ZrTiCl4F2 (I4/mmm)

This crystal was derived from ZrTiF6 (Fm-3m) by replacing 66.7% of the F by Cl in an ordered pattern.

Method
Our DFT code relaxed the cell in r2SCAN, with our DFT code's soft PAW datasets, plane waves to 500 eV, Gaussian smearing of 0.1 eV. That geometry also served for PBEsol+SOC (VASP). A copy was also relaxed with PBEsol (our DFT code).

Computing times, on virtual CPUs of a shared AMD EPYC server
Method | k-points | One run
r2SCAN (our DFT code) | 8×8×8 | 2.9 min on 1 CPU
r2SCAN (GPAW) | 8×8×8 | not given
PBEsol (our DFT code) | 8×8×8 | 62 s on 1 CPU
PBEsol+SOC (VASP) | 8×8×8 | not given
r2SCAN (our DFT code, second run) | 8×8×8 | 83 s on 1 CPU
PBEsol+DMFT (w2dynamics) | 6×6×6 | not given
One run is the wall time to compute the 8-atom cell from scratch, at fixed geometry with those k-points, plus any analysis of its bands, orbitals and charges, which differs between methods. DMFT's k-points and times are for primitive cells, which can have fewer atoms, and one run covers its bands and all the iterations of its loop.

A machine-learned potential finds that this structure, once disturbed, distorts and gains at least 18 meV per atom. r2SCAN tends to overstate a metal's moments. r2SCAN often misses the gap of magnetic compounds like this one. Bulk ZrTiCl4F2 was computed with parallel spins. At its relaxed geometry under PBEsol, the lower of two antiparallel starts ends within 15 meV per magnetic atom, so the true order is left open.

Structure
The crystal is tetragonal, I4/mmm (No. 139), with a = 7.025 Å, c = 8.092 Å. Its sites are Cl 8h (0.249, 0.249, 0); F 4e (0, 0, 0.252); Ti 2b (0, 0, 1/2); Zr 2a (0, 0, 0).

Stability
At 0 K, r2SCAN finds it unstable, with imaginary vibration at the zone centre (down to 55i cm⁻¹).

Properties
Property | Method and value
Formation energy (eV/atom) | r2SCAN gives −2.514, PBEsol gives −2.239
Spin moment per atom (μB) | r2SCAN gives 0.25, PBEsol gives 0.22, PBEsol+SOC gives 0.24
Volume per atom (Å³) | r2SCAN gives 24.96, PBEsol gives 24.08
Bulk modulus (GPa) | PBEsol gives 57

It has no band gap in r2SCAN, and the states at the Fermi level are mainly Ti d. The hybrid HSE06 in our DFT code has no result, as its electronic state failed the program's own checks. The hybrid HSE06 in the program VASP has no result, as it failed a test of convergence. Dynamical mean-field theory (PBEsol+DMFT in w2dynamics; U = 4.6 eV and J = 0.57 eV on Ti d; a static U of 4 eV on Cl p and 12 eV on F p) describes the paramagnet at 600 K. Such results depend on U and J, and a gap is typically 0.6 eV off. The paramagnet is an insulator, whose states are 87% Ti d just below the gap and 41% just above. It has a gap of about 1.3 eV and unscreened d moments of up to 1.9 μB.